Monoclinic PdIrCo4Pt2 from first principles

This crystal was modelled from IrCo2Pt (C2/m; itself made from IrCo by substitution) by making a 2 + 2 superlattice of Ir and Pd (010) planes ({11-20} on the underlying hexagonal axes).

Method
VASP relaxed the cell in PBEsol, with PBE PAW potentials (Co, Pd, Ir, Pt), a 450 eV cutoff, Gaussian smearing of 0.1 eV. A copy was also relaxed with the machine-learned potential SevenNet-0.

Computing times, on virtual CPUs of a shared server
Method | k-points | One run
PBEsol (VASP) | 7×6×4 | 4.2 min on 16 CPUs
SevenNet-0 | n/a | under 1 s on 1 CPU
One run is the wall time to compute the 16-atom cell from scratch, at fixed geometry with those k-points, plus any analysis of its bands, orbitals and charges, which differs between methods.

Bulk PdIrCo4Pt2 (2 + 2 superlattice) was computed with parallel spins. At its relaxed geometry under PBEsol, one antiparallel start ends about 120 meV per magnetic atom higher, and no other order was tried.

Structure
{"space_group": "P2/c (No. 13)", "abc_angstrom": [4.585, 5.292, 8.61], "angles": [90, 100.26, 90], "sites": [["Co", "4g", 0.2488, 0.3715, 0.4993], ["Co", "4g", 0.2403, 0.1222, 0.9997], ["Pd", "2e", 0, 0.6245, 0.25], ["Ir", "2e", 0, 0.1251, 0.25], ["Pt", "2f", 0.5, 0.3727, 0.25], ["Pt", "2f", 0.5, 0.1231, 0.75]]}

Properties
Property | Method and value
Formation energy (eV/atom) | PBEsol gives 0.041, SevenNet-0 gives 0.014
Spin moment per atom (μB) | PBEsol gives 1.06
Volume per atom (Å³) | PBEsol gives 12.85, SevenNet-0 gives 13.39
Bulk modulus (GPa) | SevenNet-0 gives 204

It has no band gap in PBEsol, and the states at the Fermi level are mainly Co d.

Stability
At 0 K, SevenNet-0 finds no imaginary vibration in a supercell of 64 atoms. In PBEsol it is unstable against its elements.